Relaxed structures: ZrTiSi2

One point defect at a time was put into ZrTiSi2: Ti vacancy; Zr vacancy; Ti-on-Zr antisite. The perfect cell has 32 atoms. Its lattice was held, and the atoms relaxed.

A neutral Ti vacancy in ZrTiSi2 (Pmc21), 32-atom cell, relaxed in PBEsol:
31
Lattice="0 5.1367 6.7372 0 -5.1367 6.7372 7.3988 -5.1367 0" pbc="T T T"
Ti 0 -0.657 1.187
Zr 5.559 -3.188 2.173
Si 5.578 -5.647 3.139
Si 1.821 -0.511 3.139
Si 3.694 -1.978 3.637
Si 0 -1.979 3.686
Ti 3.694 -4.498 4.568
Ti 3.705 0.638 4.568
Zr 5.529 -7.094 5.562
Zr 1.87 -1.958 5.562
Zr 5.544 -1.932 5.551
Si 5.58 -4.592 6.393
Si 1.818 0.545 6.393
Si 1.844 -4.613 6.457
Si 5.554 0.524 6.457
Si 0 -3.158 7.014
Si 3.712 -3.191 7.022
Si 3.687 1.946 7.022
Si 0 1.991 6.999
Ti 3.7 -5.807 7.934
Ti 3.699 -0.67 7.934
Ti 0 -0.648 7.944
Zr 1.84 -3.188 8.91
Zr 5.564 -3.185 8.922
Zr 1.835 1.952 8.922
Si 5.547 -5.657 9.809
Si 1.852 -0.52 9.809
Si 3.704 -1.978 10.374
Si 0 -1.941 10.38
Ti 0 0.643 11.279
Zr 1.855 -1.932 12.288

A neutral Zr vacancy in ZrTiSi2 (Pmc21), 32-atom cell, relaxed in PBEsol:
31
Lattice="0 5.1367 6.7372 0 -5.1367 6.7372 7.3988 -5.1367 0" pbc="T T T"
Ti 7.381 -5.805 1.187
Zr 5.508 -3.206 2.193
Si 1.85 -0.373 3.018
Si 5.518 -5.692 3.102
Si 0.032 -1.945 3.645
Si 3.668 -1.945 3.645
Ti 3.666 -4.498 4.562
Ti 7.393 -4.512 4.586
Ti 3.705 0.624 4.586
Zr 5.559 -7.076 5.54
Zr 1.85 -1.941 5.549
Zr 5.539 -1.94 5.54
Si 5.512 -4.58 6.449
Si 1.85 0.533 6.443
Si 5.586 0.556 6.449
Si 1.85 -4.606 6.509
Si 0 1.976 6.999
Si 3.699 1.976 6.999
Si 0.077 -3.162 7.166
Si 3.623 -3.162 7.166
Ti 3.717 -5.805 7.924
Ti 7.376 -5.753 7.92
Ti 3.722 -0.616 7.92
Zr 5.59 -3.206 8.93
Zr 1.85 1.959 8.92
Si 5.58 -5.692 9.839
Si 1.85 -0.555 9.765
Si 0.081 -2.063 10.267
Si 3.618 -2.063 10.267
Ti 0.033 0.639 11.299
Zr 1.85 -1.924 12.284

A neutral Ti-on-Zr antisite in ZrTiSi2 (Pmc21), 32-atom cell, relaxed in PBEsol:
32
Lattice="0 5.1367 6.7372 0 -5.1367 6.7372 7.3988 -5.1367 0" pbc="T T T"
Ti 7.397 -5.774 1.196
Zr 5.538 -3.201 2.191
Si 1.85 -0.459 3.049
Si 5.533 -5.678 3.08
Si 0.01 -1.964 3.651
Si 3.689 -1.964 3.651
Ti 3.683 -4.501 4.563
Ti 7.398 -4.493 4.552
Ti 3.701 0.643 4.552
Zr 5.551 -7.088 5.55
Zr 5.547 -1.952 5.55
Zr 1.85 -1.939 5.558
Si 5.538 -4.606 6.446
Si 1.85 0.535 6.438
Si 5.561 0.53 6.446
Si 1.85 -4.6 6.478
Si 7.397 -3.158 7.02
Si 3.701 1.978 7.02
Si 0.027 -3.149 7.071
Si 3.673 -3.149 7.071
Ti 3.701 -5.774 7.933
Ti 0.004 -0.644 7.923
Ti 3.695 -0.644 7.923
Ti 1.85 -3.178 8.913
Zr 5.56 -3.201 8.928
Zr 1.85 1.948 8.922
Si 5.565 -5.678 9.817
Si 1.85 -0.553 9.793
Si 0.031 -2.018 10.358
Si 3.668 -2.018 10.358
Ti 0.017 0.636 11.3
Zr 1.85 -1.939 12.291
